Relaxed structures: Sc3SbSe2

In Sc3SbSe2, one Se atom in 12 (site 1 of 2) was replaced by S or Te. All runs used one cell of 36 atoms, in which the atoms and the lattice relaxed.

Sc3SbSe2 (C2/c), relaxed in r2SCAN-L (VASP):
{"group": "C2/c", "cell": {"a": 6.863, "b": 11.895, "c": 6.857, "beta": 109.3}, "sites": [["Sb", "4e", 0, 0.421, 0.25], ["Sc", "4d", 0.25, 0.25, 0.5], ["Sc", "8f", 0.2338, 0.0892, 0.996], ["Se", "4e", 0, 0.0837, 0.25], ["Se", "4e", 0, 0.2538, 0.75]]}

Sc3SbSe2 (C2/c), relaxed in HSE06 (our DFT code):
{"group": "C2/c", "cell": {"a": 6.835, "b": 11.857, "c": 6.835, "beta": 109.28}, "sites": [["Sb", "4e", 0, 0.4214, 0.25], ["Sc", "4d", 0.25, 0.25, 0.5], ["Sc", "8f", 0.2326, 0.0901, 0.9961], ["Se", "4e", 0, 0.0837, 0.25], ["Se", "4e", 0, 0.2543, 0.75]]}

S substituting for Se (site 1 of 2) in Sc3SbSe2 (C2/c), 1 in 12, relaxed in r2SCAN (our DFT code):
36
Lattice="-1.1604 -5.9466 -6.4607 -1.1604 5.9466 -6.4607 9.1259 0 -6.4521" pbc="T T T"
Se 6.263 0.974 -17.744
Sc 7.403 -1.219 -16.023
Se 5.107 -0.991 -14.538
Sb 1.687 0.943 -14.542
Sc 6.423 -2.966 -13.019
Sc 2.924 -1.073 -12.868
Sc 6.144 1.028 -12.947
Sc 6.35 4.927 -12.886
Se 3.97 -3.003 -11.301
Sb 0.522 -0.907 -11.326
Sb 7.417 -0.907 -11.277
Se 3.97 1.008 -11.301
Se 0.545 2.939 -11.304
Se 7.394 2.939 -11.298
Sc 5.202 -4.85 -9.705
Sc 8.522 -2.978 -9.714
Sc 5.016 -1.073 -9.734
Sc 1.795 1.028 -9.655
Sc 5.122 2.975 -9.664
Sc 1.516 -2.966 -9.584
S -0.593 -2.973 -8.075
Se 6.273 -2.928 -8.065
Se 2.832 -0.991 -8.065
Sb 6.252 0.943 -8.061
Sb -0.593 0.965 -8.075
Se 2.826 3.019 -8.077
Se -0.593 4.934 -8.075
Sc 0.404 -4.786 -6.577
Sc 0.536 -1.219 -6.579
Sc 3.978 -2.971 -6.478
Sc 3.897 1.097 -6.437
Sc 0.577 2.969 -6.428
Se 1.676 0.974 -4.858
Sb 5.13 -0.951 -4.841
Sc 2.75 -1.02 -3.255
Sc -0.43 1.16 -3.112

S substituting for Se (site 1 of 2) in Sc3SbSe2 (C2/c), 1 in 12, relaxed in PBEsol (our DFT code):
36
Lattice="-1.1439 -5.8693 -6.3723 -1.1439 5.8693 -6.3723 9.0066 0 -6.3658" pbc="T T T"
Se 6.196 0.955 -17.496
Sc 7.28 -1.193 -15.83
Se 5.044 -0.984 -14.341
Sb 1.664 0.91 -14.35
Sc 6.318 -2.924 -12.821
Sc 6.041 1.034 -12.789
Sc 2.915 -1.07 -12.684
Sc 6.298 4.841 -12.692
Sb 0.521 -0.871 -11.174
Se 0.536 2.871 -11.154
Se 3.919 -2.999 -11.148
Sb 7.317 -0.871 -11.121
Se 3.919 0.997 -11.148
Se 7.302 2.871 -11.141
Sc 8.414 -2.932 -9.583
Sc 4.924 -1.07 -9.611
Sc 5.17 -4.788 -9.545
Sc 1.521 -2.924 -9.474
Sc 1.798 1.034 -9.507
Sc 5.061 2.932 -9.534
S -0.584 -2.907 -7.965
Se 6.189 -2.86 -7.956
Se 2.794 -0.984 -7.955
Sb -0.584 0.943 -7.965
Se 2.794 3.01 -7.967
Se -0.584 4.874 -7.965
Sb 6.174 0.91 -7.946
Sc 0.386 -4.718 -6.494
Sc 0.559 -1.193 -6.465
Sc 3.921 -2.938 -6.389
Sc 3.813 1.081 -6.378
Sc 0.569 2.937 -6.34
Sb 5.063 -0.924 -4.775
Se 1.643 0.955 -4.799
Sc 2.685 -1.028 -3.232
Sc -0.411 1.152 -3.064

S substituting for Se (site 1 of 2) in Sc3SbSe2 (C2/c), 1 in 12, relaxed in r2SCAN-L (VASP):
36
Lattice="-1.1583 -5.9411 -6.4556 -1.1583 5.9411 -6.4556 9.1177 0 -6.4486" pbc="T T T"
Se 6.26 0.969 -17.73
Sc 7.398 -1.215 -16.011
Se 5.103 -0.989 -14.526
Sb 1.686 0.941 -14.532
Sc 6.415 -2.962 -13.003
Sc 2.922 -1.073 -12.857
Sc 6.141 1.03 -12.94
Sc 6.344 4.92 -12.877
Se 3.967 -3.005 -11.293
Sb 0.523 -0.902 -11.317
Sb 7.412 -0.902 -11.27
Se 3.967 1.008 -11.293
Se 0.547 2.937 -11.297
Se 7.388 2.937 -11.289
Sc 5.201 -4.849 -9.692
Sc 8.516 -2.972 -9.714
Sc 5.013 -1.073 -9.729
Sc 5.12 2.97 -9.653
Sc 1.52 -2.962 -9.584
Sc 1.793 1.03 -9.646
S -0.592 -2.97 -8.069
Se 6.269 -2.924 -8.061
Se 2.831 -0.989 -8.061
Sb 6.249 0.941 -8.055
Sb -0.592 0.969 -8.069
Se 2.824 3.017 -8.07
Se -0.592 4.93 -8.069
Sc 0.404 -4.782 -6.571
Sc 0.536 -1.215 -6.576
Sc 3.973 -2.971 -6.477
Sc 3.892 1.092 -6.439
Sc 0.577 2.969 -6.417
Se 1.675 0.969 -4.857
Sb 5.126 -0.954 -4.838
Sc 2.749 -1.021 -3.254
Sc -0.429 1.16 -3.111

S substituting for Se (site 1 of 2) in Sc3SbSe2 (C2/c), 1 in 12, relaxed in HSE06 (our DFT code):
36
Lattice="-1.1565 -5.9267 -6.4366 -1.1565 5.9267 -6.4366 9.0951 0 -6.4281" pbc="T T T"
Se 6.247 0.963 -17.671
Se 5.086 -0.984 -14.49
Sb 1.688 0.934 -14.485
Sc 6.44 -2.961 -12.992
Sc 6.113 1.017 -12.903
Sc 2.922 -1.085 -12.808
Sc 6.329 4.923 -12.837
Se 3.956 -2.991 -11.259
Sb 0.516 -0.89 -11.286
Se 3.956 1.012 -11.259
Se 0.549 2.93 -11.255
Se 7.364 2.93 -11.263
Sb 7.396 -0.89 -11.232
Sc 5.176 -4.81 -9.688
Sc 8.483 -2.966 -9.689
Sc 4.99 -1.085 -9.711
Sc 1.799 1.017 -9.616
Sc 5.104 2.962 -9.621
Sc 1.472 -2.961 -9.526
Sc -1.696 -1.25 -9.504
Se 2.811 3.013 -8.052
S -0.591 -2.971 -8.045
Se 6.258 -2.914 -8.029
Se 2.827 -0.984 -8.029
Sb 6.225 0.934 -8.034
Sb -0.591 0.971 -8.045
Se -0.591 4.905 -8.045
Sc 0.387 -4.746 -6.576
Sc 0.513 -1.25 -6.586
Sc 3.965 -2.964 -6.46
Sc 3.893 1.117 -6.393
Sc 0.586 2.96 -6.393
Sb 5.113 -0.952 -4.822
Se 1.665 0.963 -4.847
Sc 2.74 -1.004 -3.245
Sc -0.413 1.181 -3.078

Te substituting for Se (site 1 of 2) in Sc3SbSe2 (C2/c), 1 in 12, relaxed in r2SCAN (our DFT code):
36
Lattice="-1.1696 -5.9785 -6.5057 -1.1696 5.9785 -6.5057 9.1737 0 -6.4927" pbc="T T T"
Sc 7.209 -0.945 -16.386
Sc 4.066 1.045 -16.224
Se 5.109 -0.999 -14.627
Sb 1.68 0.947 -14.613
Sc 2.913 -1.055 -12.994
Sc -0.672 0.961 -12.961
Sc 6.188 1.085 -13.017
Sc 2.842 2.989 -12.986
Sc 6.371 4.903 -12.989
Sc 6.153 -3.013 -12.947
Se 7.401 -4.931 -11.405
Se 3.987 -3.023 -11.377
Sb 7.427 -0.991 -11.419
Se 3.987 0.989 -11.377
Se 0.544 2.945 -11.376
Se 7.429 2.945 -11.379
Sb 0.547 -0.991 -11.335
Sc 1.821 -3.013 -9.808
Sc 5.06 -1.055 -9.761
Sc 5.132 2.989 -9.769
Sc 1.602 4.903 -9.766
Sc 1.786 1.085 -9.738
Sc -1.734 2.998 -9.737
Se 6.291 -2.955 -8.129
Te -0.6 -2.907 -8.131
Se 2.865 -0.999 -8.128
Sb -0.6 0.922 -8.131
Sb 6.294 0.947 -8.142
Se 2.852 3.023 -8.12
Se -0.6 4.977 -8.131
Sc 3.908 1.045 -6.531
Sc 0.534 2.998 -6.525
Sc 0.764 -0.945 -6.369
Sb 5.156 -0.944 -4.872
Se 1.743 1.047 -4.844
Sc -0.528 0.961 -3.301

Te substituting for Se (site 1 of 2) in Sc3SbSe2 (C2/c), 1 in 12, relaxed in PBEsol (our DFT code):
36
Lattice="-1.1539 -5.8961 -6.4179 -1.1539 5.8961 -6.4179 9.06 0 -6.4067" pbc="T T T"
Sc 7.085 -0.944 -16.19
Sc 4.038 1.052 -15.994
Se 5.043 -0.985 -14.432
Sb 1.662 0.913 -14.41
Sc 6.085 1.077 -12.86
Sc 6.071 -2.968 -12.787
Sc 2.901 -1.055 -12.793
Sc -0.688 0.954 -12.8
Sc 2.812 2.951 -12.815
Sc 6.318 4.826 -12.798
Se 7.302 -4.849 -11.262
Sb 7.341 -0.966 -11.276
Se 3.939 -3.01 -11.225
Sb 0.536 -0.966 -11.173
Se 3.939 0.981 -11.225
Se 0.54 2.872 -11.223
Se 7.338 2.872 -11.227
Sc 1.807 -2.968 -9.662
Sc 4.976 -1.055 -9.657
Sc 1.793 1.077 -9.589
Sc -1.715 2.949 -9.606
Sc 5.065 2.951 -9.635
Se 6.216 -2.885 -8.021
Te -0.591 -2.828 -8.021
Se 2.835 -0.985 -8.018
Sb -0.591 0.877 -8.021
Sb 6.216 0.913 -8.039
Se 2.815 3.011 -8.011
Se -0.591 4.901 -8.021
Sc 3.84 1.052 -6.455
Sc 0.532 2.949 -6.437
Sc 0.792 -0.944 -6.259
Sb 5.093 -0.91 -4.807
Se 1.729 1.047 -4.77
Sc 2.714 -1.07 -3.234
Sc -0.494 0.954 -3.242

Te substituting for Se (site 1 of 2) in Sc3SbSe2 (C2/c), 1 in 12, relaxed in r2SCAN-L (VASP):
36
Lattice="-1.1665 -5.9735 -6.5011 -1.1665 5.9735 -6.5011 9.1662 0 -6.4911" pbc="T T T"
Sc 7.209 -0.944 -16.381
Sc 4.067 1.046 -16.208
Se 5.11 -0.996 -14.62
Sb 1.681 0.946 -14.601
Sc 2.916 -1.053 -12.984
Sc -0.67 0.953 -12.95
Sc 6.187 1.088 -13.011
Sc 2.843 2.99 -12.974
Sc 6.368 4.893 -12.981
Sc 6.147 -3.005 -12.948
Se 7.393 -4.925 -11.401
Se 3.986 -3.023 -11.371
Sb 7.42 -0.993 -11.414
Se 3.986 0.989 -11.371
Se 0.543 2.94 -11.37
Se 7.429 2.94 -11.372
Sb 0.552 -0.993 -11.328
Sc 1.825 -3.005 -9.794
Sc 5.056 -1.053 -9.758
Sc 5.129 2.99 -9.768
Sc 1.604 4.893 -9.762
Sc 1.785 1.088 -9.732
Sc -1.732 2.993 -9.726
Te -0.597 -2.909 -8.126
Se 6.285 -2.95 -8.124
Se 2.862 -0.996 -8.122
Sb -0.597 0.919 -8.126
Sb 6.291 0.946 -8.141
Se 2.853 3.024 -8.117
Se -0.597 4.971 -8.126
Sc 3.905 1.046 -6.534
Sc 0.538 2.993 -6.525
Sc 0.763 -0.944 -6.361
Sb 5.153 -0.938 -4.87
Se 1.746 1.048 -4.84
Sc -0.524 0.953 -3.301

Te substituting for Se (site 1 of 2) in Sc3SbSe2 (C2/c), 1 in 12, relaxed in HSE06 (our DFT code):
36
Lattice="-1.1645 -5.9543 -6.4807 -1.1645 5.9543 -6.4807 9.1302 0 -6.4672" pbc="T T T"
Sc 7.152 -0.943 -16.342
Sc 4.058 1.042 -16.154
Se 5.088 -0.998 -14.564
Sb 1.669 0.941 -14.553
Sc 2.895 -1.059 -12.954
Sc 6.159 1.111 -12.964
Sc 6.118 -3.009 -12.896
Sc -0.677 0.957 -12.904
Sc 2.832 2.979 -12.924
Sc 6.349 4.863 -12.936
Se 7.362 -4.9 -11.363
Sb 7.391 -0.989 -11.382
Se 3.967 -3.012 -11.333
Sb 0.544 -0.989 -11.284
Se 3.967 0.974 -11.333
Se 0.536 2.924 -11.339
Se 7.398 2.924 -11.328
Sc 1.817 -3.009 -9.771
Sc 5.039 -1.059 -9.713
Sc 1.775 1.111 -9.703
Sc -1.715 2.99 -9.69
Sc 5.103 2.979 -9.743
Sc 1.586 4.863 -9.73
Te -0.598 -2.884 -8.1
Se 6.258 -2.939 -8.101
Se 2.847 -0.998 -8.102
Sb -0.598 0.899 -8.1
Sb 6.265 0.941 -8.114
Se 2.841 3.015 -8.085
Sc 3.877 1.042 -6.513
Sc 0.519 2.99 -6.51
Sc 0.783 -0.943 -6.324
Sb 5.132 -0.927 -4.853
Se 1.737 1.054 -4.823
Sc -0.519 0.957 -3.296
Se 0.567 -0.987 -1.619
